Crystal record: CsRbPbZn2S4 (Cm)

CsRbPbZn2S4 was modelled from Cs2PbZn2S4 (C2/m) by replacing 50% of the Cs by Rb in an ordered pattern.

We optimised the atoms and lattice with plane-wave r2SCAN in our DFT code, keeping the symmetry. We then ran the hybrid HSE06 (our DFT code) on the result. For comparison we relaxed it with PBEsol (our DFT code) and the machine-learned potential PET-OMAD-S.

Computing times, on virtual CPUs of a shared AMD EPYC server
Method | k-points | One run
r2SCAN (our DFT code) | 7×4×7 | 2.2 min on 1 CPU
PBEsol (our DFT code) | 7×4×7 | 82 s on 1 CPU
rSCAN (VASP) | 7×4×7 | not given
mTASK (VASP) | 7×4×7 | not given
HSE06 (our DFT code) | 4×2×4 | 80 s on 1 CPU
RS-DDH (our DFT code) | 4×2×4 | 1.7 min on 1 CPU
PET-OMAD-S | n/a | under 1 s on 1 CPU
One run is the wall time to compute the 9-atom cell from scratch, at fixed geometry with those k-points, plus any analysis of its bands, orbitals and charges, which differs between methods. One run of RS-DDH (our DFT code) leaves out the run for its permittivity.

Spin-orbit coupling is left out of the properties listed below, though the crystal holds Pb. The formation energy's elemental references include the S8 molecule.

data_CsRbPbZn2S4
_symmetry_space_group_name_H-M 'Cm'
_symmetry_Int_Tables_number 8
_cell_length_a 15.913
_cell_length_b 4.073
_cell_length_c 8.05
_cell_angle_alpha 90
_cell_angle_beta 110.36
_cell_angle_gamma 90
loop_
_atom_site_label
_atom_site_fract_x
_atom_site_fract_y
_atom_site_fract_z
S1 0.7936 0 0.8504
S2 0.2073 0 0.15
S3 0.5302 0 0.7664
S4 0.4657 0 0.2372
Zn1 0.6718 0 0.9717
Zn2 0.3265 0 0.0283
Rb1 0.8755 0 0.462
Cs1 0.131 0 0.5333
Pb1 0.9983 0 0.0007

Property | r2SCAN | HSE06 | PBEsol | PET-OMAD-S
Band gap (eV) | 1.90 | 2.34 | 1.52 | n/a
Formation energy (eV/atom) | −1.075 | n/a | −0.908 | −0.907
Volume per atom (Å³) | 27.18 | n/a | 26.13 | 26.16
Mean static permittivity | 16.9 | n/a | 16.4 | n/a
Bulk modulus (GPa) | n/a | n/a | 30 | 29
Harmonic-mean electron mass (m_e) | 0.507 | n/a | 0.478 | n/a
Harmonic-mean hole mass (m_e) | 1.17 | n/a | 1.14 | n/a

In r2SCAN the gap is indirect; the valence edge is mainly S p.

At 0 K, r2SCAN finds no imaginary vibration at the zone centre.